Relaxed structures: Mn4N

In Mn4N, every Mn atom was replaced by Cr or Ni. Each began in the structure of Mn4N, and the atoms and the lattice relaxed within its symmetry.

Ni4N (P-43m), held on the lattice of Mn4N, relaxed in PBEsol (VASP):
{"group": "P-43m", "cell": {"a": 3.699}, "sites": [["N", "1a", 0, 0, 0], ["Ni", "4e", 0.2695, 0.2695, 0.2695]]}
